Trigonal TaGaN2 from first principles

This crystal was derived from TaAlN2 (P3m1; itself made from TaN by substitution) by replacing Al by Ga.

Method
The DFT code relaxed the cell in PBEsol, with the DFT code's soft PAW datasets, plane waves to 420 eV, Gaussian smearing of 0.1 eV. A copy was also relaxed with the machine-learned potential MACE-MPA-0.

Computing times, on virtual CPUs of a shared Intel Xeon (Granite Rapids) server
Method | k-points | One run
PBEsol | 13×13×6 | 30 s on 1 CPU
r2SCAN+D3(BJ)-ATM | 13×13×6 | 26 s on 1 CPU
HSE06+D3(BJ)-ATM | 7×7×4 | 1.8 min on 1 CPU
MACE-MPA-0 | n/a | under 1 s on 1 CPU
One run is the wall time to compute the 4-atom cell from scratch, at fixed geometry with those k-points, plus any analysis of its bands, orbitals and charges, which differs between methods.

The plasma energy is the unscreened one, from the bands' slopes on the Fermi surface, which was sampled on a fine grid of its own, and not on the k-mesh. It is not the plasmon's energy, which is shifted by transitions between bands. Among metals that have been measured, Drude fits to optical data mostly come within 10% of such values for simple and noble metals. They are up to about 40% lower for transition metals and their compounds, and lower still for strongly correlated ones. The mean over directions is a root mean square. Spin-orbit coupling can matter with Ta: in tests on metals with 5d elements, it lowered the plasma energy by 5% typically and 17% at most. The product ρλ of resistivity and mean free path follows from the Fermi surface alone, which was sampled on a fine grid of its own, and not on the k-mesh. It assumes one mean free path λ for all electrons, and gives neither ρ nor λ by itself. The smaller it is, the less resistivity a thin film's or wire's surfaces add. As a guide to real films it is rough: among metals that have been measured, fits to resistivity against thickness match it for some, and are larger for most, at times tenfold. The mean over directions is a harmonic one. Spin-orbit coupling can matter with Ta: in tests on W and Pt, it raised ρλ by 10 to 25%.

Structure
The crystal is trigonal (P3m1). Its primitive cell in fractional coordinates:
a, b, c = 3.153, 3.153, 5.702 Å; α, β, γ = 90°, 90°, 120°
N 0.3333 0.6667 0.3514
N 0.6667 0.3333 0.8898
Ga 0.3333 0.6667 0.0035
Ta 0.6667 0.3333 0.5253

Properties
Formation energy (eV/atom): PBEsol gives −0.527, MACE-MPA-0 gives −0.473
Volume per atom (Å³): PBEsol gives 12.27, MACE-MPA-0 gives 12.53
Drude plasma energy (mean over directions), in eV: PBEsol gives 4.04
Resistivity times mean free path, ρλ (mean over directions), in 10⁻¹⁶ Ω m²: PBEsol gives 13.1

It has no band gap in PBEsol, and the states at the Fermi level are mainly Ta d and N p.

Stability
At 0 K, PBEsol finds an imaginary vibration in a supercell of 72 atoms, which may only come from too few k-points.